V2SeS (Imm2)

This crystal was built from Ti2SeS (Imm2; itself made from TiS by substitution) by replacing Ti by V.

The geometry is from r2SCAN (VASP, 500 eV cutoff) under symmetry constraints. Values from PBEsol (VASP) and the machine-learned potential PET-MAD-S 1.6 follow a separate relaxation.

Computing times, on virtual CPUs of a shared Intel Xeon server
Method | k-points | One run
r2SCAN (VASP) | 12×12×12 | 3.2 min on 2 CPUs
PBEsol (VASP) | 12×12×12 | 2.5 min on 1 CPU
LAK (VASP) | 12×12×12 | 10 min on 1 CPU
PET-MAD-S 1.6 | n/a | under 1 s on 1 CPU
One run is the wall time to compute the 4-atom cell from scratch, at fixed geometry with those k-points, plus any analysis of its bands, orbitals and charges, which differs between methods.

The formation energy's elemental references include the S8 molecule. The Fermi velocity is from interpolated bands, which at times puts it 10 to 20% too low. The density of states is a broadened average over interpolated bands, and can be 20% or more from the value at the Fermi level itself.

The crystal is orthorhombic (Imm2). Its primitive cell in extended XYZ format, in Å:
4
Lattice="-1.6153 3.1677 2.7985 1.6153 -3.1677 2.7985 1.6153 3.1677 -2.7985" pbc="T T T"
S 1.615 0 2.787
V 1.615 1.618 0.929
V 0 1.55 3.728
Se 0 0 0.019

Property | Method and value
Formation energy (eV/atom) | r2SCAN gives −0.743, PBEsol gives −0.779, PET-MAD-S 1.6 gives −0.726
Volume per atom (Å³) | r2SCAN gives 14.32, PBEsol gives 13.89, PET-MAD-S 1.6 gives 14.41
Bulk modulus (GPa) | PET-MAD-S 1.6 gives 147
Density of states at E_F (states/eV per atom) | r2SCAN gives 0.82, PBEsol gives 0.81
Mean Fermi velocity (10⁵ m/s) | r2SCAN gives 3.1, PBEsol gives 3.1

It has no band gap in r2SCAN, and the states at the Fermi level are mainly V d.

At 0 K, PET-MAD-S 1.6 finds no imaginary vibration in a supercell of 32 atoms.